Relaxed structures: Bi2SSe2

In Bi2SSe2, a fraction x of the Bi atoms was replaced by Sb. Every composition used one cell of 10 atoms with 4 of these sites, and the atoms and the lattice relaxed.

Bi2SSe2 (C2/m), relaxed in r2SCAN+D3(BJ) (our DFT code):
{"group": "C2/m", "cell": {"a": 7.092, "b": 4.093, "c": 9.928, "beta": 103.76}, "sites": [["Bi", "4i", 0.1037, 0.5, 0.8112], ["S", "2a", 0, 0, 0], ["Se", "4i", 0.2161, 0, 0.6479]]}

Bi2SSe2 (C2/m), relaxed in rVV10 (our DFT code):
{"group": "C2/m", "cell": {"a": 7.235, "b": 4.176, "c": 9.845, "beta": 104.13}, "sites": [["Bi", "4i", 0.1025, 0.5, 0.807], ["S", "2a", 0, 0, 0], ["Se", "4i", 0.2132, 0, 0.6385]]}

Bi2SSe2 (C2/m), relaxed in LDA (GPAW):
{"group": "C2/m", "cell": {"a": 7.024, "b": 4.054, "c": 9.464, "beta": 104.29}, "sites": [["Bi", "4i", 0.1022, 0.5, 0.806], ["S", "2a", 0, 0, 0], ["Se", "4i", 0.2114, 0, 0.6331]]}

Bi2SSe2 (C2/m), relaxed in r2SCAN+D3(BJ)-ATM+SOC (our DFT code):
{"group": "C2/m", "cell": {"a": 7.113, "b": 4.105, "c": 9.886, "beta": 103.87}, "sites": [["Bi", "4i", 0.1033, 0.5, 0.8103], ["S", "2a", 0, 0, 0], ["Se", "4i", 0.215, 0, 0.645]]}

Bi2SSe2 (started in C2/m), relaxed in HSE06+D3(BJ) (our DFT code):
{"group": "R-3m", "cell": {"a": 4.045, "c": 27.891}, "sites": [["Bi", "6c", 0, 0, 0.3976], ["S", "3a", 0, 0, 0], ["Se", "6c", 0, 0, 0.2127]]}

Bi3SbS2Se4 (Pm), relaxed in rVV10 (our DFT code):
{"group": "Pm", "cell": {"a": 7.198, "b": 4.15, "c": 9.824, "beta": 104.09}, "sites": [["Bi", "1a", 0.3983, 0, 0.1945], ["Bi", "1a", 0.6052, 0, 0.8111], ["Bi", "1b", 0.8961, 0.5, 0.1891], ["S", "1a", 0.9969, 0, 0.9968], ["S", "1b", 0.5033, 0.5, 0.9992], ["Sb", "1b", 0.0973, 0.5, 0.803], ["Se", "1a", 0.205, 0, 0.6417], ["Se", "1a", 0.786, 0, 0.3606], ["Se", "1b", 0.2887, 0.5, 0.3638], ["Se", "1b", 0.7233, 0.5, 0.6402]]}

Bi3SbS2Se4 (Pm), relaxed in HSE06+D3(BJ) (our DFT code):
{"group": "Pm", "cell": {"a": 6.968, "b": 4.015, "c": 9.564, "beta": 104.06}, "sites": [["Bi", "1a", 0.3982, 0, 0.1946], ["Bi", "1a", 0.6057, 0, 0.8116], ["Bi", "1b", 0.896, 0.5, 0.1883], ["S", "1a", 0.9963, 0, 0.9958], ["S", "1b", 0.5035, 0.5, 0.999], ["Sb", "1b", 0.0971, 0.5, 0.8034], ["Se", "1a", 0.2029, 0, 0.6419], ["Se", "1a", 0.7861, 0, 0.3606], ["Se", "1b", 0.2895, 0.5, 0.3648], ["Se", "1b", 0.7247, 0.5, 0.6401]]}

BiSbSSe2 (P2/m), relaxed in rVV10 (our DFT code):
{"group": "P2/m", "cell": {"a": 7.155, "b": 4.124, "c": 9.781, "beta": 104.11}, "sites": [["Bi", "2n", 0.1046, 0.5, 0.8091], ["S", "1a", 0, 0, 0], ["S", "1e", 0.5, 0.5, 0], ["Sb", "2m", 0.3996, 0, 0.1922], ["Se", "2m", 0.2216, 0, 0.6377], ["Se", "2n", 0.294, 0.5, 0.3574]]}

BiSbSSe2 (P2/m), relaxed in LDA (GPAW):
{"group": "P2/m", "cell": {"a": 6.935, "b": 3.994, "c": 9.408, "beta": 104.22}, "sites": [["Bi", "2n", 0.1039, 0.5, 0.8067], ["S", "1a", 0, 0, 0], ["S", "1e", 0.5, 0.5, 0], ["Sb", "2m", 0.3986, 0, 0.1904], ["Se", "2m", 0.2221, 0, 0.6322], ["Se", "2n", 0.2969, 0.5, 0.3611]]}

BiSbSSe2 (P2/m), relaxed in r2SCAN+D3(BJ)-ATM+SOC (our DFT code):
{"group": "P2/m", "cell": {"a": 7.021, "b": 4.04, "c": 9.855, "beta": 103.81}, "sites": [["Bi", "2n", 0.1052, 0.5, 0.812], ["S", "1a", 0, 0, 0], ["S", "1e", 0.5, 0.5, 0], ["Sb", "2m", 0.398, 0, 0.1861], ["Se", "2m", 0.2277, 0, 0.646], ["Se", "2n", 0.2949, 0.5, 0.3485]]}

BiSbSSe2 (P2/m), relaxed in HSE06+D3(BJ) (our DFT code):
{"group": "P2/m", "cell": {"a": 6.918, "b": 3.984, "c": 9.529, "beta": 104.08}, "sites": [["Bi", "2n", 0.105, 0.5, 0.8095], ["S", "1a", 0, 0, 0], ["S", "1e", 0.5, 0.5, 0], ["Sb", "2m", 0.3997, 0, 0.191], ["Se", "2m", 0.2226, 0, 0.6373], ["Se", "2n", 0.2956, 0.5, 0.3568]]}

BiSb3S2Se4 (Pm), relaxed in rVV10 (our DFT code):
{"group": "Pm", "cell": {"a": 7.119, "b": 4.098, "c": 9.757, "beta": 104.01}, "sites": [["Bi", "1b", 0.1063, 0.5, 0.8143], ["S", "1a", 0.0082, 0, 0.005], ["S", "1b", 0.4968, 0.5, 0.0007], ["Sb", "1a", 0.3918, 0, 0.1847], ["Sb", "1a", 0.5973, 0, 0.8041], ["Sb", "1b", 0.8995, 0.5, 0.1979], ["Se", "1a", 0.2239, 0, 0.6386], ["Se", "1a", 0.7886, 0, 0.3602], ["Se", "1b", 0.2832, 0.5, 0.3549], ["Se", "1b", 0.7044, 0.5, 0.6396]]}

BiSb3S2Se4 (Pm), relaxed in HSE06+D3(BJ) (our DFT code):
{"group": "Pm", "cell": {"a": 6.894, "b": 3.955, "c": 9.505, "beta": 104.01}, "sites": [["Bi", "1b", 0.1073, 0.5, 0.8149], ["S", "1a", 0.0116, 0, 0.0066], ["S", "1b", 0.495, 0.5, 0.0003], ["Sb", "1a", 0.388, 0, 0.1816], ["Sb", "1a", 0.5974, 0, 0.805], ["Sb", "1b", 0.8987, 0.5, 0.1988], ["Se", "1a", 0.227, 0, 0.6386], ["Se", "1a", 0.7911, 0, 0.3611], ["Se", "1b", 0.2815, 0.5, 0.3533], ["Se", "1b", 0.7024, 0.5, 0.6398]]}

Sb2SSe2 (C2/m), relaxed in r2SCAN+D3(BJ) (our DFT code):
{"group": "C2/m", "cell": {"a": 6.894, "b": 3.977, "c": 9.795, "beta": 103.58}, "sites": [["S", "2a", 0, 0, 0], ["Sb", "4i", 0.1048, 0.5, 0.8154], ["Se", "4i", 0.2171, 0, 0.6514]]}

Sb2SSe2 (C2/m), relaxed in rVV10 (our DFT code):
{"group": "C2/m", "cell": {"a": 7.056, "b": 4.072, "c": 9.724, "beta": 103.96}, "sites": [["S", "2a", 0, 0, 0], ["Sb", "4i", 0.1033, 0.5, 0.8103], ["Se", "4i", 0.2142, 0, 0.6419]]}

Sb2SSe2 (C2/m), relaxed in LDA (GPAW):
{"group": "C2/m", "cell": {"a": 6.828, "b": 3.938, "c": 9.34, "beta": 104.07}, "sites": [["S", "2a", 0, 0, 0], ["Sb", "4i", 0.1035, 0.5, 0.8103], ["Se", "4i", 0.2128, 0, 0.6372]]}

Sb2SSe2 (C2/m), relaxed in r2SCAN+D3(BJ)-ATM+SOC (our DFT code):
{"group": "C2/m", "cell": {"a": 6.903, "b": 3.982, "c": 9.836, "beta": 103.54}, "sites": [["S", "2a", 0, 0, 0], ["Sb", "4i", 0.105, 0.5, 0.8161], ["Se", "4i", 0.2175, 0, 0.6527]]}

Sb2SSe2 (C2/m), relaxed in HSE06+D3(BJ) (our DFT code):
{"group": "C2/m", "cell": {"a": 6.808, "b": 3.927, "c": 9.464, "beta": 103.92}, "sites": [["S", "2a", 0, 0, 0], ["Sb", "4i", 0.1036, 0.5, 0.8115], ["Se", "4i", 0.2138, 0, 0.6419]]}
